Relaxed structures: Cd4HgZnS6

In Cd4HgZnS6 at 4 GPa, every S atom was replaced by Se or Te. Each began in the structure of Cd4HgZnS6, and the atoms and the lattice relaxed at 4 GPa within its symmetry.

Cd4HgZnS6 (Cm), at 4 GPa, relaxed in revPBE+D3(BJ) (SIESTA):
{"group": "Cm", "cell": {"a": 17.651, "b": 3.985, "c": 8.008, "beta": 103.62}, "sites": [["Cd", "2a", 0.1663, 0.5, 0.8306], ["Cd", "2a", 0.3289, 0, 0.1767], ["Cd", "2a", 0.3319, 0, 0.6663], ["Cd", "2a", 0.4993, 0.5, 0.0056], ["Hg", "2a", 0.007, 0, 0.4835], ["S", "2a", 0.0812, 0, 0.7937], ["S", "2a", 0.0974, 0, 0.2883], ["S", "2a", 0.2437, 0.5, 0.1331], ["S", "2a", 0.2447, 0.5, 0.6099], ["S", "2a", 0.4126, 0, 0.9663], ["S", "2a", 0.4186, 0, 0.4635], ["Zn", "2a", 0.1684, 0.5, 0.3324]]}

Cd4HgZnS6 (Cm), at 4 GPa, relaxed in LDA (CP2K):
{"group": "Cm", "cell": {"a": 17.408, "b": 3.954, "c": 7.957, "beta": 103.43}, "sites": [["Cd", "2a", 0.0001, 0, 0.0084], ["Cd", "2a", 0.1678, 0.5, 0.8327], ["Cd", "2a", 0.3288, 0, 0.1714], ["Cd", "2a", 0.3322, 0, 0.6616], ["Hg", "2a", 0.0067, 0, 0.4904], ["S", "2a", 0.0821, 0, 0.7948], ["S", "2a", 0.0966, 0, 0.2928], ["S", "2a", 0.2428, 0.5, 0.137], ["S", "2a", 0.2443, 0.5, 0.6075], ["S", "2a", 0.4128, 0, 0.9613], ["S", "2a", 0.419, 0, 0.458], ["Zn", "2a", 0.1668, 0.5, 0.3341]]}

Cd4HgZnSe6 (Cm), at 4 GPa, relaxed in PBE (VASP):
{"group": "Cm", "cell": {"a": 18.505, "b": 4.221, "c": 8.471, "beta": 103.38}, "sites": [["Cd", "2a", 0.0003, 0, 0.9923], ["Cd", "2a", 0.168, 0.5, 0.3376], ["Cd", "2a", 0.1707, 0.5, 0.8293], ["Cd", "2a", 0.3328, 0, 0.1672], ["Hg", "2a", 0.494, 0.5, 0.5086], ["Se", "2a", 0.0818, 0.5, 0.5421], ["Se", "2a", 0.0867, 0.5, 0.0392], ["Se", "2a", 0.255, 0, 0.3899], ["Se", "2a", 0.2561, 0, 0.865], ["Se", "2a", 0.4045, 0.5, 0.7082], ["Se", "2a", 0.4176, 0.5, 0.2045], ["Zn", "2a", 0.3326, 0, 0.6659]]}

Cd4HgZnSe6 (Cm), at 4 GPa, relaxed in LDA (CP2K):
{"group": "Cm", "cell": {"a": 18.09, "b": 4.124, "c": 8.283, "beta": 103.4}, "sites": [["Cd", "2a", 0.1675, 0.5, 0.8332], ["Cd", "2a", 0.3294, 0, 0.1711], ["Cd", "2a", 0.332, 0, 0.6627], ["Cd", "2a", 0.4999, 0.5, 0.0075], ["Hg", "2a", 0.0059, 0, 0.4905], ["Se", "2a", 0.0822, 0, 0.7945], ["Se", "2a", 0.0956, 0, 0.2916], ["Se", "2a", 0.2438, 0.5, 0.1357], ["Se", "2a", 0.2449, 0.5, 0.6096], ["Se", "2a", 0.4133, 0, 0.9611], ["Se", "2a", 0.4184, 0, 0.4584], ["Zn", "2a", 0.1669, 0.5, 0.3341]]}

Cd4HgZnTe6 (Cm), at 4 GPa, relaxed in PBE (VASP):
{"group": "Cm", "cell": {"a": 19.607, "b": 4.491, "c": 9.007, "beta": 103.35}, "sites": [["Cd", "2a", 0.1675, 0.5, 0.8329], ["Cd", "2a", 0.3299, 0, 0.1705], ["Cd", "2a", 0.3324, 0, 0.6623], ["Cd", "2a", 0.4997, 0.5, 0.0069], ["Hg", "2a", 0.0051, 0, 0.4934], ["Te", "2a", 0.0825, 0, 0.7945], ["Te", "2a", 0.0935, 0, 0.2924], ["Te", "2a", 0.2447, 0.5, 0.1342], ["Te", "2a", 0.2458, 0.5, 0.6113], ["Te", "2a", 0.4136, 0, 0.9601], ["Te", "2a", 0.4187, 0, 0.4577], ["Zn", "2a", 0.1667, 0.5, 0.3338]]}

Cd4HgZnTe6 (Cm), at 4 GPa, relaxed in LDA (CP2K):
{"group": "Cm", "cell": {"a": 19.209, "b": 4.4, "c": 8.827, "beta": 103.35}, "sites": [["Cd", "2a", 0.1679, 0.5, 0.8333], ["Cd", "2a", 0.33, 0, 0.1703], ["Cd", "2a", 0.3323, 0, 0.6623], ["Cd", "2a", 0.4998, 0.5, 0.0072], ["Hg", "2a", 0.0051, 0, 0.4935], ["Te", "2a", 0.0825, 0, 0.7945], ["Te", "2a", 0.0936, 0, 0.2926], ["Te", "2a", 0.2446, 0.5, 0.1348], ["Te", "2a", 0.2456, 0.5, 0.6105], ["Te", "2a", 0.4136, 0, 0.96], ["Te", "2a", 0.4187, 0, 0.4577], ["Zn", "2a", 0.1663, 0.5, 0.3334]]}
